Au2In (P63/mmc)

This crystal was derived from Ni2In (P63/mmc) by replacing Ni by Au.

How was it computed?
GPAW relaxed the cell in PBEsol, with GPAW's PBE PAW data sets, plane waves to 600 eV, Gaussian smearing of 0.1 eV. A copy was also relaxed with the machine-learned potential SevenNet-l3i5.

Computing times, on virtual CPUs of a shared server
Method | k-points | One run
PBEsol (GPAW) | 11×11×8 | 3.1 min on 2 CPUs
SevenNet-l3i5 | n/a | under 1 s on 1 CPU
One run is the wall time to compute the 6-atom cell from scratch, at fixed geometry with those k-points, plus any analysis of its bands, orbitals and charges, which differs between methods.

A machine-learned potential finds that this structure, once disturbed, distorts and gains at least 64 meV per atom. The density of states is a broadened average over interpolated bands, and can be 20% or more from the value at the Fermi level itself.

What does the calculation predict?
Property | Method and value
Formation energy (eV/atom) | PBEsol gives −0.133, SevenNet-l3i5 gives −0.125
Volume per atom (Å³) | PBEsol gives 18.66, SevenNet-l3i5 gives 19.67
Density of states at E_F (states/eV per atom) | PBEsol gives 0.25
Highest phonon at Γ (cm⁻¹) | SevenNet-l3i5 gives 135

It has no band gap in PBEsol.

What is known of its stability?
At 0 K, local-orbital PW91 in the program SIESTA finds a vibration that is very soft or unstable.

Where are the atoms?
The crystal is hexagonal (P63/mmc). Its primitive cell in JSON:
{"lattice_angstrom": [[4.7661, 0.0, 0.0], [-2.383, 4.1275, 0.0], [0.0, 0.0, 5.69]], "species": ["Au", "Au", "Au", "Au", "In", "In"], "fractional": [[0.0, 0.0, 0.5], [0.0, 0.0, 0.0], [0.6667, 0.3333, 0.75], [0.3333, 0.6667, 0.25], [0.6667, 0.3333, 0.25], [0.3333, 0.6667, 0.75]]}